Relaxed structures: TiVC2

The outermost plane of V on both faces of a (11-20) film of TiVC2 was replaced by Cr, Ta or W. The film has 40 atoms in its cell. They relaxed, at the in-plane lattice that an earlier step gave it.

A (11-20) film of TiVC2, about 7 Å thick (on the ordered crystal's own axes), spin-polarized, relaxed in PBEsol:
40
Lattice="9.6464 0 0 0 5.1609 0 0 0 18.9594" pbc="T T F"
C 1.644 1.014 6.444
C 3.179 1.014 6.444
C 6.468 4.147 6.444
C 8.002 4.147 6.444
V 7.235 0.794 6.637
Ti 0 2.58 6.588
Ti 4.823 2.58 6.588
V 2.412 4.367 6.637
C 6.012 1.695 7.942
C 8.458 1.695 7.942
C 1.188 3.466 7.942
C 3.635 3.466 7.942
Ti 0 0 7.979
Ti 4.823 0 7.979
V 2.412 1.825 8.117
V 7.235 3.335 8.117
V 7.235 0.828 9.48
C 1.187 0.857 9.48
C 3.636 0.857 9.48
Ti 0 2.58 9.48
Ti 4.823 2.58 9.48
V 2.412 4.333 9.48
C 6.01 4.304 9.48
C 8.46 4.304 9.48
V 2.412 1.825 10.842
V 7.235 3.335 10.842
Ti 0 0 10.981
Ti 4.823 0 10.981
C 6.012 1.695 11.017
C 8.458 1.695 11.017
C 1.188 3.466 11.017
C 3.635 3.466 11.017
V 7.235 0.794 12.322
V 2.412 4.367 12.322
Ti 0 2.58 12.372
Ti 4.823 2.58 12.372
C 1.644 1.014 12.515
C 3.179 1.014 12.515
C 6.468 4.147 12.515
C 8.002 4.147 12.515

A (11-20) film of TiVC2, about 7 Å thick (on the ordered crystal's own axes), spin-polarized, relaxed in r2SCAN (doubtful):
40
Lattice="9.6464 0 0 0 5.1609 0 0 0 18.9594" pbc="T T F"
C 1.652 1.032 6.402
C 3.171 1.032 6.402
C 6.475 4.129 6.402
C 7.994 4.129 6.402
Ti 0 2.58 6.539
Ti 4.823 2.58 6.539
V 7.235 0.799 6.599
V 2.412 4.362 6.599
C 6 1.695 7.915
C 8.469 1.695 7.915
C 1.177 3.466 7.915
C 3.646 3.466 7.915
Ti 0 0 7.98
Ti 4.823 0 7.98
V 2.412 1.828 8.095
V 7.235 3.333 8.095
V 7.235 0.832 9.48
C 1.187 0.856 9.48
C 3.636 0.856 9.48
Ti 0 2.58 9.48
Ti 4.823 2.58 9.48
V 2.412 4.329 9.48
C 6.01 4.305 9.48
C 8.459 4.305 9.48
V 2.412 1.828 10.864
V 7.235 3.333 10.864
Ti 0 0 10.98
Ti 4.823 0 10.98
C 6 1.695 11.045
C 8.469 1.695 11.045
C 1.177 3.466 11.045
C 3.646 3.466 11.045
V 7.235 0.799 12.36
Ti 0 2.58 12.42
Ti 4.823 2.58 12.42
V 2.412 4.362 12.36
C 1.652 1.032 12.557
C 3.171 1.032 12.557
C 6.475 4.129 12.557
C 7.994 4.129 12.557

A (11-20) film of TiVC2, about 7 Å thick (on the ordered crystal's own axes), with Cr for the outermost V, spin-polarized, relaxed in PBEsol:
40
Lattice="9.6464 0 0 0 5.1609 0 0 0 19.0707" pbc="T T F"
C 1.655 1.002 6.487
C 3.169 1.002 6.487
C 6.478 4.159 6.487
C 7.992 4.159 6.487
Ti 0 2.58 6.638
Ti 4.823 2.58 6.638
Cr 7.235 0.788 6.77
Cr 2.412 4.373 6.77
Ti 0 0 8.031
Ti 4.823 0 8.031
C 6.004 1.698 8.001
C 8.465 1.698 8.001
C 1.181 3.462 8.001
C 3.642 3.462 8.001
V 2.412 1.832 8.156
V 7.235 3.328 8.156
V 7.235 0.838 9.535
C 1.199 0.855 9.535
C 3.624 0.855 9.535
Ti 0 2.58 9.535
Ti 4.823 2.58 9.535
V 2.412 4.323 9.535
C 6.022 4.305 9.535
C 8.447 4.305 9.535
V 2.412 1.832 10.914
V 7.235 3.328 10.914
Ti 0 0 11.039
Ti 4.823 0 11.039
C 6.004 1.698 11.07
C 8.465 1.698 11.07
C 1.181 3.462 11.07
C 3.642 3.462 11.07
Cr 7.235 0.788 12.3
Cr 2.412 4.373 12.3
Ti 0 2.58 12.433
Ti 4.823 2.58 12.433
C 1.655 1.002 12.584
C 3.169 1.002 12.584
C 6.478 4.159 12.584
C 7.992 4.159 12.584

A (11-20) film of TiVC2, about 7 Å thick (on the ordered crystal's own axes), with Cr for the outermost V, spin-polarized, relaxed in r2SCAN:
40
Lattice="9.6464 0 0 0 5.1609 0 0 0 19.0707" pbc="T T F"
C 1.659 1.055 6.425
C 3.164 1.055 6.425
C 6.482 4.106 6.425
C 7.988 4.106 6.425
Ti 0 2.58 6.603
Ti 4.823 2.58 6.603
Cr 7.235 0.778 6.699
Cr 2.412 4.382 6.699
Ti 0 0 8.038
Ti 4.823 0 8.038
C 5.992 1.696 7.974
C 8.478 1.696 7.974
C 1.169 3.465 7.974
C 3.654 3.465 7.974
V 2.412 1.845 8.128
V 7.235 3.316 8.128
V 7.235 0.826 9.535
C 1.2 0.857 9.535
C 3.623 0.857 9.535
Ti 0 2.58 9.535
Ti 4.823 2.58 9.535
V 2.412 4.335 9.535
C 6.024 4.304 9.535
C 8.446 4.304 9.535
V 2.412 1.845 10.943
V 7.235 3.316 10.943
Ti 0 0 11.032
Ti 4.823 0 11.032
C 5.992 1.696 11.097
C 8.478 1.696 11.097
C 1.169 3.465 11.097
C 3.654 3.465 11.097
Cr 7.235 0.778 12.372
Cr 2.412 4.382 12.372
Ti 0 2.58 12.468
Ti 4.823 2.58 12.468
C 1.659 1.055 12.646
C 3.164 1.055 12.646
C 6.482 4.106 12.646
C 7.988 4.106 12.646

A (11-20) film of TiVC2, about 7 Å thick (on the ordered crystal's own axes), with Ta for the outermost V, relaxed in PBEsol:
40
Lattice="9.6464 0 0 0 5.1609 0 0 0 19.0707" pbc="T T F"
C 1.641 1.127 6.432
C 3.182 1.127 6.432
C 6.464 4.034 6.432
C 8.006 4.034 6.432
Ta 7.235 0.844 6.495
Ta 2.412 4.317 6.495
Ti 0 2.58 6.644
Ti 4.823 2.58 6.644
Ti 0 0 8.041
Ti 4.823 0 8.041
C 6.018 1.693 8.011
C 8.451 1.693 8.011
C 1.195 3.468 8.011
C 3.628 3.468 8.011
V 2.412 1.818 8.178
V 7.235 3.342 8.178
V 7.235 0.806 9.535
C 1.177 0.855 9.535
C 3.646 0.855 9.535
Ti 0 2.58 9.535
Ti 4.823 2.58 9.535
C 6.001 4.305 9.535
C 8.469 4.305 9.535
V 2.412 4.355 9.535
V 2.412 1.818 10.893
V 7.235 3.342 10.893
Ti 0 0 11.03
Ti 4.823 0 11.03
C 6.018 1.693 11.06
C 8.451 1.693 11.06
C 1.195 3.468 11.06
C 3.628 3.468 11.06
Ti 0 2.58 12.427
Ti 4.823 2.58 12.427
Ta 7.235 0.844 12.575
C 1.641 1.127 12.639
C 3.182 1.127 12.639
C 6.464 4.034 12.639
C 8.006 4.034 12.639
Ta 2.412 4.317 12.575

A (11-20) film of TiVC2, about 7 Å thick (on the ordered crystal's own axes), with Ta for the outermost V, relaxed in r2SCAN:
40
Lattice="9.6464 0 0 0 5.1609 0 0 0 19.0707" pbc="T T F"
C 1.646 1.144 6.392
C 3.177 1.144 6.392
C 6.47 4.017 6.392
C 8 4.017 6.392
Ta 7.235 0.836 6.458
Ta 2.412 4.325 6.458
Ti 0 2.58 6.607
Ti 4.823 2.58 6.607
Ti 0 0 8.041
Ti 4.823 0 8.041
C 6.014 1.69 7.983
C 8.456 1.69 7.983
C 1.191 3.471 7.983
C 3.632 3.471 7.983
V 2.412 1.821 8.158
V 7.235 3.34 8.158
V 7.235 0.8 9.535
C 1.176 0.856 9.535
C 3.647 0.856 9.535
Ti 0 2.58 9.535
Ti 4.823 2.58 9.535
C 5.999 4.305 9.535
C 8.471 4.305 9.535
V 2.412 4.361 9.535
V 2.412 1.821 10.913
V 7.235 3.34 10.913
Ti 0 0 11.03
Ti 4.823 0 11.03
C 6.014 1.69 11.088
C 8.456 1.69 11.088
C 1.191 3.471 11.088
C 3.632 3.471 11.088
Ti 0 2.58 12.463
Ti 4.823 2.58 12.463
Ta 7.235 0.836 12.613
Ta 2.412 4.325 12.613
C 1.646 1.144 12.679
C 3.177 1.144 12.679
C 6.47 4.017 12.679
C 8 4.017 12.679

A (11-20) film of TiVC2, about 7 Å thick (on the ordered crystal's own axes), with W for the outermost V, relaxed in PBEsol:
40
Lattice="9.6464 0 0 0 5.1609 0 0 0 19.0707" pbc="T T F"
C 1.646 1.079 6.438
C 3.178 1.079 6.438
C 6.469 4.082 6.438
C 8.001 4.082 6.438
W 7.235 0.845 6.617
Ti 0 2.58 6.602
Ti 4.823 2.58 6.602
W 2.412 4.316 6.617
Ti 0 0 8.031
Ti 4.823 0 8.031
C 6.013 1.714 8.021
C 8.457 1.714 8.021
C 1.19 3.447 8.021
C 3.634 3.447 8.021
V 2.412 1.807 8.166
V 7.235 3.354 8.166
C 1.178 0.844 9.535
C 3.645 0.844 9.535
V 7.235 0.846 9.535
Ti 0 2.58 9.535
Ti 4.823 2.58 9.535
V 2.412 4.315 9.535
C 6.001 4.317 9.535
C 8.468 4.317 9.535
V 2.412 1.807 10.904
V 7.235 3.354 10.904
Ti 0 0 11.039
Ti 4.823 0 11.039
C 6.013 1.714 11.05
C 8.457 1.714 11.05
C 1.19 3.447 11.05
C 3.634 3.447 11.05
W 7.235 0.845 12.453
Ti 0 2.58 12.468
Ti 4.823 2.58 12.468
W 2.412 4.316 12.453
C 1.646 1.079 12.632
C 3.178 1.079 12.632
C 6.469 4.082 12.632
C 8.001 4.082 12.632

A (11-20) film of TiVC2, about 7 Å thick (on the ordered crystal's own axes), with W for the outermost V, relaxed in r2SCAN:
40
Lattice="9.6464 0 0 0 5.1609 0 0 0 19.0707" pbc="T T F"
C 1.652 1.097 6.396
C 3.171 1.097 6.396
C 6.475 4.063 6.396
C 7.994 4.063 6.396
W 7.235 0.84 6.59
Ti 0 2.58 6.559
Ti 4.823 2.58 6.559
W 2.412 4.321 6.59
Ti 0 0 8.034
Ti 4.823 0 8.034
C 6.009 1.714 7.996
C 8.46 1.714 7.996
C 1.186 3.447 7.996
C 3.637 3.447 7.996
V 2.412 1.803 8.148
V 7.235 3.358 8.148
C 1.173 0.845 9.535
C 3.65 0.845 9.535
V 7.235 0.846 9.535
Ti 0 2.58 9.535
Ti 4.823 2.58 9.535
V 2.412 4.315 9.535
C 5.996 4.316 9.535
C 8.474 4.316 9.535
V 2.412 1.803 10.923
V 7.235 3.358 10.923
Ti 0 0 11.037
Ti 4.823 0 11.037
C 6.009 1.714 11.075
C 8.46 1.714 11.075
C 1.186 3.447 11.075
C 3.637 3.447 11.075
W 7.235 0.84 12.481
Ti 0 2.58 12.511
Ti 4.823 2.58 12.511
W 2.412 4.321 12.481
C 1.652 1.097 12.674
C 3.171 1.097 12.674
C 6.475 4.063 12.674
C 7.994 4.063 12.674
